Relaxed structures: SiO2

Films of SiO2 with (110) faces were cut to different thicknesses. Each has the bulk's composition, and bare surfaces. The in-plane lattice was held at the bulk's, and all atoms relaxed.

The (110) surface of SiO2 (P42/mnm), 5.9 Å film, relaxed in PBEsol (Quantum ESPRESSO):
12
Lattice="2.6794 0 0 0 5.9348 0 0 0 18.2684" pbc="T T F"
O 0 0 6.379
Si 1.34 0 7.363
O 1.34 1.863 7.545
O 1.34 4.072 7.545
Si 0 2.967 7.89
O 0 0 8.709
O 0 2.967 9.559
Si 0 0 10.378
O 1.34 1.104 10.724
O 1.34 4.83 10.724
Si 1.34 2.967 10.906
O 0 2.967 11.89

The (110) surface of SiO2 (P42/mnm), 8.9 Å film, relaxed in PBEsol (Quantum ESPRESSO):
18
Lattice="2.6794 0 0 0 5.9348 0 0 0 21.234" pbc="T T F"
O 0 0 6.486
Si 1.34 0 7.492
O 1.34 1.873 7.519
O 1.34 4.062 7.519
Si 0 2.967 7.77
O 0 0 8.809
O 0 2.967 9.471
Si 0 0 10.617
O 1.34 1.183 10.617
Si 1.34 2.967 10.617
O 1.34 4.751 10.617
O 0 2.967 11.763
O 0 0 12.425
Si 0 2.967 13.464
Si 1.34 0 13.742
O 1.34 1.873 13.715
O 1.34 4.062 13.715
O 0 0 14.748

The (110) surface of SiO2 (P42/mnm), 11.9 Å film, relaxed in PBEsol (Quantum ESPRESSO):
24
Lattice="2.6794 0 0 0 5.9348 0 0 0 24.1996" pbc="T T F"
O 0 0 6.429
Si 1.34 0 7.429
O 1.34 1.87 7.524
O 1.34 4.065 7.524
Si 0 2.967 7.809
O 0 0 8.749
O 0 2.967 9.503
Si 0 0 10.497
O 1.34 1.161 10.595
O 1.34 4.774 10.595
Si 1.34 2.967 10.699
O 0 2.967 11.808
O 0 0 12.392
Si 1.34 0 13.5
O 1.34 1.806 13.604
O 1.34 4.128 13.604
Si 0 2.967 13.702
O 0 0 14.697
O 0 2.967 15.451
Si 0 0 16.391
O 1.34 1.097 16.675
O 1.34 4.838 16.675
Si 1.34 2.967 16.771
O 0 2.967 17.771

The (110) surface of SiO2 (P42/mnm), 14.8 Å film, relaxed in PBEsol (Quantum ESPRESSO):
30
Lattice="2.6794 0 0 0 5.9348 0 0 0 27.1652" pbc="T T F"
O 0 0 6.45
Si 1.34 0 7.453
O 1.34 1.871 7.519
O 1.34 4.064 7.519
Si 0 2.967 7.791
O 0 0 8.773
O 0 2.967 9.486
Si 0 0 10.543
O 1.34 1.166 10.607
O 1.34 4.769 10.607
Si 1.34 2.967 10.665
O 0 2.967 11.778
O 0 0 12.422
Si 1.34 0 13.583
O 1.34 1.822 13.583
Si 0 2.967 13.583
O 1.34 4.112 13.583
O 0 0 14.743
O 0 2.967 15.388
Si 1.34 2.967 16.501
Si 0 0 16.622
O 1.34 1.166 16.559
O 1.34 4.769 16.559
O 0 2.967 17.679
O 0 0 18.393
Si 0 2.967 19.375
O 1.34 1.871 19.646
O 1.34 4.064 19.646
Si 1.34 0 19.713
O 0 0 20.715
